Computed properties of NbMoSn2S8 (Pmm2)

The starting structure is that of MoS2 (P6_3/mmc), with 1/2 of the Mo replaced by Sn and 1/4 of the Mo replaced by Nb in one ordered arrangement.

How was it computed?
The geometry is from PBE+D3(BJ) (VASP, 450 eV cutoff) under symmetry constraints.

Computing times, on virtual CPUs of a shared server
Method | k-points | One run
PBE+D3(BJ) (VASP) | 9×3×5 | not given
MS2 (GPAW) | 9×3×5 | 3.7 min on 8 CPUs
One run is the wall time to compute the 12-atom cell from scratch, at fixed geometry with those k-points, plus any analysis of its bands, orbitals and charges, which differs between methods.

The density of states is a broadened average over interpolated bands, and can be 20% or more from the value at the Fermi level itself. The formation energy's elemental references include the S8 molecule.

Where are the atoms?
The crystal is orthorhombic, Pmm2 (No. 25), with a = 3.414 Å, b = 11.623 Å, c = 6.171 Å. Its sites are S 2h (1/2, 0.3656, 0.867), 2g (0, 0.1370, 0.643), 2g (0, 0.3700, 0.300), 2h (1/2, 0.1337, 0.193); Nb 1a (0, 0, 0.337); Mo 1d (1/2, 1/2, 0.161); Sn 1c (1/2, 0, 0.834), 1b (0, 1/2, 0.663).

What does the calculation predict?
Property | PBE+D3(BJ)
Formation energy (eV/atom) | −0.521
Volume per atom (Å³) | 20.41
Density of states within 0.4 eV of E_F (states/eV per atom) | 0.42

It has no band gap in PBE+D3(BJ), and the states at the Fermi level are mainly S p, Nb d and Mo d.